Relaxed structures: Ba2AgAuBi2

In Ba2AgAuBi2, every Bi atom was replaced by As or Sb. Each began in the structure of Ba2AgAuBi2, and the atoms and the lattice relaxed within its symmetry.

Ba2AgAuSb2 (P-6m2), held on the lattice of Ba2AgAuBi2, relaxed in LDA (VASP) (doubtful):
{"group": "P-6m2", "cell": {"a": 4.853, "c": 9.027}, "sites": [["Ag", "1e", "2/3", "1/3", 0], ["Au", "1d", "1/3", "2/3", 0.5], ["Ba", "2g", 0, 0, 0.2513], ["Sb", "1c", "1/3", "2/3", 0], ["Sb", "1f", "2/3", "1/3", 0.5]]}
